Relaxed structures: Zn2Si

In Zn2Si, a fraction x of the Zn atoms was replaced by Pb. Every composition used one cell of 12 atoms with 8 of these sites, and the atoms and the lattice relaxed.

Zn2Si (Fm-3m), relaxed in WC (GPAW):
{"group": "Fm-3m", "cell": {"a": 5.824}, "sites": [["Si", "4a", 0, 0, 0], ["Zn", "8c", 0.25, 0.25, 0.25]]}

Zn2Si (Fm-3m), relaxed in TM (VASP):
{"group": "Fm-3m", "cell": {"a": 5.784}, "sites": [["Si", "4a", 0, 0, 0], ["Zn", "8c", 0.25, 0.25, 0.25]]}

Zn5Pb3Si4 (P-43m), unstable to distortion according to a learned potential, relaxed in PBEsol (VASP):
{"group": "P-43m", "cell": {"a": 6.352}, "sites": [["Pb", "3d", 0, 0, 0.5], ["Si", "4e", 0.2736, 0.2736, 0.2736], ["Zn", "1a", 0, 0, 0], ["Zn", "1b", 0.5, 0.5, 0.5], ["Zn", "3c", 0, 0.5, 0.5]]}

Zn5Pb3Si4 (P-43m), unstable to distortion according to a learned potential, relaxed in WC (GPAW):
{"group": "P-43m", "cell": {"a": 6.357}, "sites": [["Pb", "3d", 0, 0, 0.5], ["Si", "4e", 0.2741, 0.2741, 0.2741], ["Zn", "1a", 0, 0, 0], ["Zn", "1b", 0.5, 0.5, 0.5], ["Zn", "3c", 0, 0.5, 0.5]]}

Zn5Pb3Si4 (P-43m), unstable to distortion according to a learned potential, relaxed in TM (VASP):
{"group": "P-43m", "cell": {"a": 6.325}, "sites": [["Pb", "3d", 0, 0, 0.5], ["Si", "4e", 0.2732, 0.2732, 0.2732], ["Zn", "1a", 0, 0, 0], ["Zn", "1b", 0.5, 0.5, 0.5], ["Zn", "3c", 0, 0.5, 0.5]]}

ZnPbSi (F-43m), relaxed in r2SCAN (VASP):
{"group": "F-43m", "cell": {"a": 6.566}, "sites": [["Pb", "4c", 0.25, 0.25, 0.25], ["Si", "4a", 0, 0, 0], ["Zn", "4d", 0.25, 0.25, 0.75]]}

ZnPbSi (F-43m), relaxed in PBEsol (VASP):
{"group": "F-43m", "cell": {"a": 6.512}, "sites": [["Pb", "4c", 0.25, 0.25, 0.25], ["Si", "4a", 0, 0, 0], ["Zn", "4d", 0.25, 0.25, 0.75]]}

ZnPbSi (F-43m), relaxed in WC (GPAW):
{"group": "F-43m", "cell": {"a": 6.516}, "sites": [["Pb", "4c", 0.25, 0.25, 0.25], ["Si", "4a", 0, 0, 0], ["Zn", "4d", 0.25, 0.25, 0.75]]}

ZnPbSi (F-43m), relaxed in TM (VASP):
{"group": "F-43m", "cell": {"a": 6.47}, "sites": [["Pb", "4c", 0.25, 0.25, 0.25], ["Si", "4a", 0, 0, 0], ["Zn", "4d", 0.25, 0.25, 0.75]]}

ZnPb3Si2 (Pn-3m), unstable to distortion according to a learned potential, relaxed in PBEsol (VASP):
{"group": "Pn-3m", "origin": 2, "cell": {"a": 6.791}, "sites": [["Pb", "6d", 0.25, 0.25, 0.75], ["Si", "4c", 0, 0, 0.5], ["Zn", "2a", 0.25, 0.25, 0.25]]}

ZnPb3Si2 (Pn-3m), unstable to distortion according to a learned potential, relaxed in WC (GPAW):
{"group": "Pn-3m", "origin": 2, "cell": {"a": 6.792}, "sites": [["Pb", "6d", 0.25, 0.25, 0.75], ["Si", "4c", 0, 0, 0.5], ["Zn", "2a", 0.25, 0.25, 0.25]]}

ZnPb3Si2 (Pn-3m), unstable to distortion according to a learned potential, relaxed in TM (VASP):
{"group": "Pn-3m", "origin": 2, "cell": {"a": 6.76}, "sites": [["Pb", "6d", 0.25, 0.25, 0.75], ["Si", "4c", 0, 0, 0.5], ["Zn", "2a", 0.25, 0.25, 0.25]]}

Pb2Si (Fm-3m), relaxed in r2SCAN (VASP):
{"group": "Fm-3m", "cell": {"a": 7.085}, "sites": [["Pb", "8c", 0.25, 0.25, 0.25], ["Si", "4a", 0, 0, 0]]}

Pb2Si (Fm-3m), relaxed in WC (GPAW):
{"group": "Fm-3m", "cell": {"a": 6.991}, "sites": [["Pb", "8c", 0.25, 0.25, 0.25], ["Si", "4a", 0, 0, 0]]}

Pb2Si (Fm-3m), relaxed in TM (VASP):
{"group": "Fm-3m", "cell": {"a": 6.981}, "sites": [["Pb", "8c", 0.25, 0.25, 0.25], ["Si", "4a", 0, 0, 0]]}
